Relaxed structures: CdZn5STe5

In CdZn5STe5, every Cd atom was replaced by Mg, Hg or Pb. Each began in the structure of CdZn5STe5, and the atoms and the lattice relaxed within its symmetry.

CdZn5STe5 (P3m1), relaxed in LDA (SIESTA):
{"group": "P3m1", "cell": {"a": 4.202, "c": 20.717}, "sites": [["Cd", "1c", "2/3", "1/3", 0.9888], ["S", "1a", 0, 0, 0.7015], ["Te", "1a", 0, 0, 0.0466], ["Te", "1a", 0, 0, 0.3829], ["Te", "1c", "2/3", "1/3", 0.2145], ["Te", "1c", "2/3", "1/3", 0.5507], ["Te", "1c", "2/3", "1/3", 0.8565], ["Zn", "1a", 0, 0, 0.1714], ["Zn", "1a", 0, 0, 0.5083], ["Zn", "1a", 0, 0, 0.8122], ["Zn", "1c", "2/3", "1/3", 0.3399], ["Zn", "1c", "2/3", "1/3", 0.6767]]}

MgZn5STe5 (P3m1), relaxed in PBEsol (our DFT code):
{"group": "P3m1", "cell": {"a": 4.236, "c": 21.027}, "sites": [["Mg", "1c", "2/3", "1/3", 0.991], ["S", "1a", 0, 0, 0.7028], ["Te", "1a", 0, 0, 0.0462], ["Te", "1a", 0, 0, 0.3822], ["Te", "1c", "2/3", "1/3", 0.2139], ["Te", "1c", "2/3", "1/3", 0.5504], ["Te", "1c", "2/3", "1/3", 0.8584], ["Zn", "1a", 0, 0, 0.1706], ["Zn", "1a", 0, 0, 0.507], ["Zn", "1a", 0, 0, 0.8132], ["Zn", "1c", "2/3", "1/3", 0.3386], ["Zn", "1c", "2/3", "1/3", 0.6756]]}

MgZn5STe5 (P3m1), relaxed in LDA (SIESTA):
{"group": "P3m1", "cell": {"a": 4.197, "c": 20.726}, "sites": [["Mg", "1c", "2/3", "1/3", 0.9902], ["S", "1a", 0, 0, 0.7016], ["Te", "1a", 0, 0, 0.046], ["Te", "1a", 0, 0, 0.3828], ["Te", "1c", "2/3", "1/3", 0.2143], ["Te", "1c", "2/3", "1/3", 0.5507], ["Te", "1c", "2/3", "1/3", 0.8571], ["Zn", "1a", 0, 0, 0.1709], ["Zn", "1a", 0, 0, 0.5082], ["Zn", "1a", 0, 0, 0.8121], ["Zn", "1c", "2/3", "1/3", 0.3396], ["Zn", "1c", "2/3", "1/3", 0.6767]]}

HgZn5STe5 (P3m1), relaxed in PBEsol (our DFT code):
{"group": "P3m1", "cell": {"a": 4.25, "c": 21.057}, "sites": [["Hg", "1c", "2/3", "1/3", 0.9875], ["S", "1a", 0, 0, 0.7027], ["Te", "1a", 0, 0, 0.0475], ["Te", "1a", 0, 0, 0.3827], ["Te", "1c", "2/3", "1/3", 0.2147], ["Te", "1c", "2/3", "1/3", 0.5505], ["Te", "1c", "2/3", "1/3", 0.8567], ["Zn", "1a", 0, 0, 0.1719], ["Zn", "1a", 0, 0, 0.5076], ["Zn", "1a", 0, 0, 0.8128], ["Zn", "1c", "2/3", "1/3", 0.3396], ["Zn", "1c", "2/3", "1/3", 0.6758]]}

HgZn5STe5 (P3m1), relaxed in LDA (SIESTA):
{"group": "P3m1", "cell": {"a": 4.214, "c": 20.648}, "sites": [["Hg", "1c", "2/3", "1/3", 0.989], ["S", "1a", 0, 0, 0.7015], ["Te", "1a", 0, 0, 0.0465], ["Te", "1a", 0, 0, 0.3826], ["Te", "1c", "2/3", "1/3", 0.214], ["Te", "1c", "2/3", "1/3", 0.5506], ["Te", "1c", "2/3", "1/3", 0.8567], ["Zn", "1a", 0, 0, 0.1718], ["Zn", "1a", 0, 0, 0.5084], ["Zn", "1a", 0, 0, 0.8122], ["Zn", "1c", "2/3", "1/3", 0.3398], ["Zn", "1c", "2/3", "1/3", 0.6771]]}

PbZn5STe5 (P3m1), unstable to distortion according to a learned potential, relaxed in PBEsol (our DFT code):
{"group": "P3m1", "cell": {"a": 4.226, "c": 22.178}, "sites": [["Pb", "1c", "2/3", "1/3", 0.9885], ["S", "1a", 0, 0, 0.6902], ["Te", "1a", 0, 0, 0.068], ["Te", "1a", 0, 0, 0.3869], ["Te", "1c", "2/3", "1/3", 0.2267], ["Te", "1c", "2/3", "1/3", 0.5469], ["Te", "1c", "2/3", "1/3", 0.8386], ["Zn", "1a", 0, 0, 0.1873], ["Zn", "1a", 0, 0, 0.5068], ["Zn", "1a", 0, 0, 0.7958], ["Zn", "1c", "2/3", "1/3", 0.3466], ["Zn", "1c", "2/3", "1/3", 0.6676]]}

PbZn5STe5 (P3m1), unstable to distortion according to a learned potential, relaxed in LDA (SIESTA):
{"group": "P3m1", "cell": {"a": 4.189, "c": 21.816}, "sites": [["Pb", "1c", "2/3", "1/3", 0.9864], ["S", "1a", 0, 0, 0.6892], ["Te", "1a", 0, 0, 0.0678], ["Te", "1a", 0, 0, 0.3876], ["Te", "1c", "2/3", "1/3", 0.2273], ["Te", "1c", "2/3", "1/3", 0.5475], ["Te", "1c", "2/3", "1/3", 0.8375], ["Zn", "1a", 0, 0, 0.1875], ["Zn", "1a", 0, 0, 0.508], ["Zn", "1a", 0, 0, 0.7948], ["Zn", "1c", "2/3", "1/3", 0.3476], ["Zn", "1c", "2/3", "1/3", 0.6688]]}

MgZn5STe5 (P3m1), held on the lattice of CdZn5STe5, relaxed in r2SCAN (our DFT code):
{"group": "P3m1", "cell": {"a": 4.283, "c": 21.214}, "sites": [["Mg", "1c", "2/3", "1/3", 0.9915], ["S", "1a", 0, 0, 0.7037], ["Te", "1a", 0, 0, 0.0451], ["Te", "1a", 0, 0, 0.382], ["Te", "1c", "2/3", "1/3", 0.2133], ["Te", "1c", "2/3", "1/3", 0.5504], ["Te", "1c", "2/3", "1/3", 0.8592], ["Zn", "1a", 0, 0, 0.1699], ["Zn", "1a", 0, 0, 0.507], ["Zn", "1a", 0, 0, 0.814], ["Zn", "1c", "2/3", "1/3", 0.3383], ["Zn", "1c", "2/3", "1/3", 0.6756]]}

MgZn5STe5 (P3m1), held on the lattice of CdZn5STe5, relaxed in PBEsol (our DFT code):
{"group": "P3m1", "cell": {"a": 4.247, "c": 21.036}, "sites": [["Mg", "1c", "2/3", "1/3", 0.9911], ["S", "1a", 0, 0, 0.7029], ["Te", "1a", 0, 0, 0.0461], ["Te", "1a", 0, 0, 0.3822], ["Te", "1c", "2/3", "1/3", 0.2138], ["Te", "1c", "2/3", "1/3", 0.5503], ["Te", "1c", "2/3", "1/3", 0.8584], ["Zn", "1a", 0, 0, 0.1706], ["Zn", "1a", 0, 0, 0.5071], ["Zn", "1a", 0, 0, 0.8133], ["Zn", "1c", "2/3", "1/3", 0.3387], ["Zn", "1c", "2/3", "1/3", 0.6756]]}

MgZn5STe5 (P3m1), held on the lattice of CdZn5STe5, relaxed in LDA (SIESTA):
{"group": "P3m1", "cell": {"a": 4.202, "c": 20.717}, "sites": [["Mg", "1c", "2/3", "1/3", 0.9902], ["S", "1a", 0, 0, 0.7015], ["Te", "1a", 0, 0, 0.0459], ["Te", "1a", 0, 0, 0.3827], ["Te", "1c", "2/3", "1/3", 0.2142], ["Te", "1c", "2/3", "1/3", 0.5506], ["Te", "1c", "2/3", "1/3", 0.857], ["Zn", "1a", 0, 0, 0.1709], ["Zn", "1a", 0, 0, 0.5082], ["Zn", "1a", 0, 0, 0.8122], ["Zn", "1c", "2/3", "1/3", 0.3397], ["Zn", "1c", "2/3", "1/3", 0.6768]]}
